Relaxed structures from a DFT study of As on Al's site in AlN (P63mc); As relaxed off the site

They can include metastable forms, forms that only their symmetry keeps from distorting, and reference structures, such as a clean host or a free molecule. Many lattices were held, and may come from another functional.

A supercell with the defect (35 Al, 1 As and 36 N atoms, charge -2), relaxed in r2SCAN:
72
Lattice="9.3154 0 0 4.6577 8.0673 0 0 0 9.952" pbc="T T T"
Al 3.013 1.832 0.038
Al 10.856 4.381 0.038
Al 4.664 4.485 0.002
Al 9.321 7.174 0
As 9.704 2.016 0.218
N 6.234 1.794 1.896
N 4.676 4.492 1.903
N 7.801 4.473 1.89
N 6.223 7.208 1.89
N 9.327 7.177 1.906
N 12.433 7.19 1.896
N 3.137 1.794 1.957
N 10.885 4.507 1.956
Al 4.685 0.9 2.49
Al 3.116 3.591 2.506
Al 6.235 3.581 2.472
Al 4.667 6.298 2.472
Al 7.777 6.282 2.471
Al 10.885 6.295 2.49
Al 1.606 0.905 2.617
Al 7.758 0.893 2.554
Al 9.35 3.627 2.617
N 9.329 1.8 2.688
N 4.666 0.892 4.384
N 3.12 3.594 4.399
N 6.218 3.593 4.368
N 4.669 6.277 4.368
N 7.773 6.28 4.37
N 10.869 6.283 4.384
N 1.655 0.842 4.505
N 7.662 0.838 4.463
N 9.32 3.701 4.505
Al 9.304 1.786 4.75
Al 3.148 1.798 5.007
Al 6.188 1.797 4.994
Al 4.672 4.489 4.976
Al 7.746 4.512 4.996
Al 10.894 4.515 5.007
Al 6.228 7.141 4.996
Al 12.414 7.149 4.993
Al 9.326 7.176 4.992
N 9.286 1.775 6.764
N 3.125 1.81 6.876
N 6.162 1.827 6.852
N 4.666 4.486 6.869
N 7.727 4.503 6.866
N 10.893 4.489 6.876
N 6.211 7.128 6.866
N 12.426 7.111 6.852
N 9.319 7.172 6.901
Al 1.527 0.895 7.337
Al 9.302 3.562 7.337
Al 7.728 0.876 7.412
Al 4.657 0.908 7.527
Al 3.115 3.591 7.472
Al 6.206 3.582 7.475
Al 4.653 6.271 7.475
Al 7.762 6.274 7.49
Al 10.878 6.267 7.527
N 7.411 0.692 9.16
N 1.646 0.815 9.189
N 9.292 3.704 9.19
N 4.569 0.914 9.416
N 3.144 3.607 9.351
N 6.204 3.579 9.374
N 10.84 6.188 9.416
N 4.65 6.271 9.374
N 7.751 6.267 9.383
Al 6.194 1.751 9.927
Al 7.764 4.462 9.927
Al 6.195 7.181 9.927
Al 12.377 7.177 9.927

A supercell with the defect (95 Al, 1 As and 96 N atoms, charge -2), relaxed in r2SCAN:
192
Lattice="12.4205 0 0 6.2102 10.7565 0 0 0 14.928" pbc="T T T"
Al 3.033 1.838 0.049
Al 6.17 1.797 0.018
Al 13.976 4.396 0.049
Al 4.665 4.486 0.006
Al 7.767 4.473 0.006
Al 12.426 7.148 0.007
Al 15.509 7.134 0.018
Al 6.205 7.18 0.006
Al 9.313 7.17 0.005
Al 10.851 9.876 0.007
As 12.824 2.024 0.228
N 6.214 1.8 1.92
N 9.321 1.789 1.906
N 4.662 4.484 1.914
N 7.775 4.481 1.911
N 10.895 4.468 1.903
N 6.216 7.181 1.911
N 9.317 7.172 1.906
N 12.422 7.171 1.913
N 15.534 7.17 1.92
N 7.764 9.89 1.903
N 10.869 9.861 1.913
N 13.973 9.86 1.91
N 17.078 9.867 1.906
N 3.138 1.788 1.966
N 13.986 4.512 1.966
Al 4.677 0.896 2.514
Al 7.77 0.9 2.487
Al 3.106 3.586 2.524
Al 6.216 3.588 2.496
Al 9.337 3.573 2.492
Al 4.663 6.279 2.496
Al 7.766 6.277 2.49
Al 10.873 6.269 2.49
Al 13.982 6.291 2.515
Al 6.21 8.989 2.492
Al 9.312 8.971 2.49
Al 12.421 8.964 2.489
Al 15.533 8.968 2.487
Al 1.6 0.901 2.622
Al 10.851 0.887 2.563
Al 12.448 3.625 2.622
N 12.424 1.795 2.684
N 4.683 0.893 4.414
N 7.749 0.897 4.392
N 3.114 3.591 4.427
N 6.215 3.59 4.397
N 9.32 3.588 4.4
N 4.663 6.277 4.397
N 7.765 6.276 4.391
N 10.861 6.287 4.393
N 13.982 6.298 4.414
N 6.215 8.967 4.4
N 9.323 8.952 4.393
N 12.42 8.964 4.392
N 15.519 8.951 4.392
N 1.656 0.841 4.514
N 10.768 0.839 4.484
N 12.424 3.703 4.514
Al 12.416 1.79 4.754
Al 3.142 1.793 5.025
Al 6.217 1.794 4.986
Al 9.289 1.79 5.007
Al 4.667 4.487 4.99
Al 7.766 4.484 4.978
Al 10.854 4.509 5.019
Al 13.992 4.514 5.025
Al 6.214 7.173 4.978
Al 9.316 7.171 4.98
Al 12.419 7.174 4.984
Al 15.53 7.176 4.986
Al 7.779 9.835 5.019
Al 17.062 9.839 5.007
Al 10.87 9.858 4.984
Al 13.974 9.861 4.974
N 12.417 1.79 6.808
N 3.127 1.802 6.912
N 6.21 1.795 6.884
N 9.29 1.802 6.897
N 4.667 4.487 6.885
N 7.755 4.487 6.875
N 10.847 4.497 6.906
N 13.992 4.496 6.912
N 6.211 7.162 6.875
N 9.313 7.17 6.88
N 12.417 7.174 6.884
N 15.528 7.169 6.884
N 7.765 9.834 6.906
N 17.074 9.834 6.897
N 10.869 9.856 6.884
N 13.968 9.857 6.876
Al 1.536 0.904 7.415
Al 10.878 0.902 7.41
Al 12.419 3.567 7.415
Al 4.665 0.893 7.479
Al 7.755 0.892 7.474
Al 3.117 3.592 7.477
Al 6.213 3.585 7.474
Al 9.303 3.59 7.47
Al 4.659 6.277 7.474
Al 7.762 6.274 7.471
Al 10.866 6.282 7.479
Al 13.973 6.283 7.479
Al 6.208 8.951 7.47
Al 9.321 8.958 7.479
Al 12.421 8.964 7.478
Al 15.518 8.959 7.475
N 1.548 0.893 9.332
N 10.856 0.889 9.32
N 12.415 3.584 9.332
N 4.663 0.889 9.368
N 7.747 0.886 9.362
N 3.114 3.591 9.36
N 6.21 3.583 9.37
N 9.301 3.593 9.35
N 4.655 6.277 9.37
N 7.762 6.274 9.369
N 10.868 6.286 9.369
N 13.969 6.283 9.368
N 6.209 8.947 9.35
N 9.325 8.958 9.369
N 12.418 8.963 9.378
N 15.509 8.955 9.362
Al 3.101 1.792 9.927
Al 9.305 1.792 9.922
Al 12.404 1.783 9.913
Al 10.859 4.481 9.923
Al 13.97 4.479 9.928
Al 7.758 9.853 9.923
Al 17.073 9.852 9.922
Al 6.207 1.788 9.974
Al 4.659 4.483 9.961
Al 7.76 4.48 9.966
Al 6.207 7.169 9.966
Al 9.314 7.17 9.968
Al 12.421 7.17 9.974
Al 15.52 7.17 9.974
Al 10.867 9.86 9.974
Al 13.971 9.859 9.975
N 3.101 1.798 11.81
N 9.279 1.811 11.789
N 12.393 1.776 11.802
N 4.662 4.484 11.849
N 10.842 4.489 11.806
N 13.976 4.475 11.81
N 7.757 9.834 11.806
N 17.076 9.82 11.789
N 6.197 1.789 11.865
N 7.754 4.484 11.859
N 6.207 7.163 11.859
N 9.311 7.168 11.862
N 12.419 7.164 11.871
N 15.516 7.161 11.865
N 10.862 9.862 11.87
N 13.969 9.857 11.869
Al 1.537 0.883 12.358
Al 10.817 0.867 12.415
Al 3.102 3.583 12.428
Al 9.314 3.572 12.43
Al 12.401 3.578 12.359
Al 10.864 6.262 12.449
Al 6.198 8.97 12.43
Al 9.303 8.966 12.449
Al 4.633 0.908 12.471
Al 7.77 0.9 12.47
Al 6.206 3.581 12.454
Al 13.97 6.247 12.471
Al 4.652 6.273 12.454
Al 7.758 6.272 12.454
Al 12.417 8.962 12.466
Al 15.532 8.968 12.47
N 10.514 0.693 14.155
N 1.681 0.805 14.19
N 12.405 3.741 14.191
N 3.147 3.609 14.313
N 9.304 3.575 14.335
N 10.854 6.271 14.349
N 6.195 8.96 14.335
N 9.306 8.954 14.349
N 4.622 0.917 14.368
N 7.678 0.9 14.361
N 6.212 3.592 14.352
N 13.973 6.233 14.369
N 4.664 6.273 14.352
N 7.758 6.272 14.352
N 15.487 8.889 14.362
N 12.403 8.954 14.36
Al 9.298 1.752 14.911
Al 10.857 4.463 14.918
Al 7.741 9.86 14.918
Al 13.972 9.859 14.926
Al 17.035 9.866 14.911

A supercell with the defect (35 Al, 1 As and 36 N atoms, charge -2), relaxed in HSE06 with r2SCAN's correction to the forces for the k-mesh:
72
Lattice="9.3133 0 0 4.6567 8.0656 0 0 0 9.9491" pbc="T T T"
Al 3.007 1.826 0.039
Al 10.846 4.379 0.038
Al 4.656 4.481 0.003
Al 9.313 7.169 0.001
As 9.689 2.008 0.217
N 6.223 1.788 1.895
N 4.665 4.485 1.904
N 7.791 4.466 1.889
N 6.212 7.202 1.888
N 9.316 7.17 1.906
N 12.421 7.183 1.895
N 3.127 1.787 1.955
N 10.872 4.501 1.955
Al 4.676 0.896 2.49
Al 3.107 3.586 2.504
Al 6.227 3.576 2.471
Al 4.658 6.294 2.471
Al 7.767 6.277 2.47
Al 10.875 6.29 2.489
Al 1.598 0.903 2.618
Al 7.75 0.89 2.553
Al 9.342 3.621 2.618
N 9.317 1.794 2.698
N 4.66 0.891 4.383
N 3.114 3.591 4.398
N 6.212 3.591 4.367
N 4.663 6.275 4.367
N 7.766 6.277 4.369
N 10.862 6.279 4.383
N 1.652 0.84 4.507
N 7.653 0.835 4.464
N 9.313 3.7 4.507
Al 9.294 1.781 4.748
Al 3.14 1.794 5.007
Al 6.179 1.793 4.992
Al 4.663 4.485 4.974
Al 7.738 4.507 4.996
Al 10.885 4.511 5.008
Al 6.22 7.136 4.996
Al 12.403 7.143 4.992
Al 9.317 7.171 4.99
N 6.15 1.822 6.85
N 9.273 1.768 6.762
N 12.414 7.102 6.85
N 3.115 1.803 6.876
N 4.655 4.479 6.868
N 7.716 4.496 6.867
N 10.88 4.483 6.876
N 6.2 7.121 6.867
N 9.308 7.165 6.899
Al 1.518 0.892 7.334
Al 9.293 3.556 7.335
Al 7.718 0.871 7.406
Al 4.65 0.903 7.525
Al 3.106 3.586 7.471
Al 6.196 3.578 7.474
Al 4.645 6.265 7.474
Al 7.754 6.269 7.489
Al 10.869 6.264 7.525
N 7.4 0.689 9.153
N 1.628 0.824 9.19
N 9.288 3.685 9.191
N 4.562 0.912 9.414
N 3.136 3.604 9.351
N 6.198 3.577 9.372
N 10.831 6.184 9.414
N 4.644 6.269 9.372
N 7.745 6.264 9.381
Al 6.186 1.746 9.924
Al 7.758 4.456 9.923
Al 6.186 7.179 9.923
Al 12.367 7.173 9.924

A supercell with the defect (35 Al, 1 As and 36 N atoms, charge -2), relaxed in PBEsol with r2SCAN's correction to the forces for the k-mesh:
72
Lattice="9.3391 0 0 4.6695 8.0879 0 0 0 9.9644" pbc="T T T"
Al 3.009 1.83 0.039
Al 10.871 4.387 0.038
Al 4.665 4.491 0.003
Al 9.34 7.19 -0.001
As 9.7 2.002 0.24
N 6.24 1.794 1.898
N 4.677 4.497 1.907
N 7.811 4.479 1.893
N 6.229 7.22 1.893
N 9.342 7.19 1.909
N 12.456 7.202 1.898
N 3.137 1.793 1.959
N 10.904 4.515 1.958
Al 4.691 0.899 2.492
Al 7.77 0.891 2.55
Al 3.116 3.597 2.508
Al 6.243 3.587 2.473
Al 4.672 6.31 2.473
Al 7.789 6.294 2.472
Al 10.906 6.309 2.492
Al 1.608 0.903 2.617
Al 9.369 3.637 2.617
N 9.345 1.8 2.685
N 4.673 0.893 4.39
N 3.123 3.602 4.406
N 6.229 3.601 4.373
N 4.676 6.292 4.373
N 7.79 6.295 4.374
N 10.892 6.298 4.39
N 1.653 0.844 4.513
N 7.679 0.84 4.467
N 9.339 3.707 4.512
Al 9.321 1.787 4.763
Al 3.15 1.8 5.014
Al 6.196 1.8 4.997
Al 4.676 4.498 4.982
Al 7.758 4.52 5.001
Al 10.916 4.524 5.015
Al 6.237 7.154 5.001
Al 9.343 7.192 4.999
Al 12.44 7.163 4.997
N 9.3 1.773 6.768
N 3.124 1.807 6.888
N 6.168 1.828 6.861
N 4.667 4.491 6.879
N 7.736 4.509 6.877
N 10.909 4.496 6.889
N 6.217 7.139 6.877
N 12.449 7.123 6.861
N 9.334 7.185 6.912
Al 1.522 0.893 7.346
Al 9.317 3.566 7.347
Al 7.741 0.875 7.413
Al 4.665 0.906 7.539
Al 3.114 3.595 7.483
Al 6.213 3.589 7.486
Al 4.658 6.282 7.486
Al 7.776 6.287 7.501
Al 10.899 6.283 7.539
N 7.43 0.697 9.17
N 1.638 0.815 9.204
N 9.305 3.703 9.206
N 4.575 0.917 9.433
N 3.141 3.612 9.367
N 6.212 3.588 9.388
N 10.863 6.201 9.433
N 4.656 6.284 9.388
N 7.767 6.282 9.399
Al 6.203 1.755 9.939
Al 7.776 4.47 9.939
Al 6.203 7.195 9.939
Al 12.404 7.192 9.94
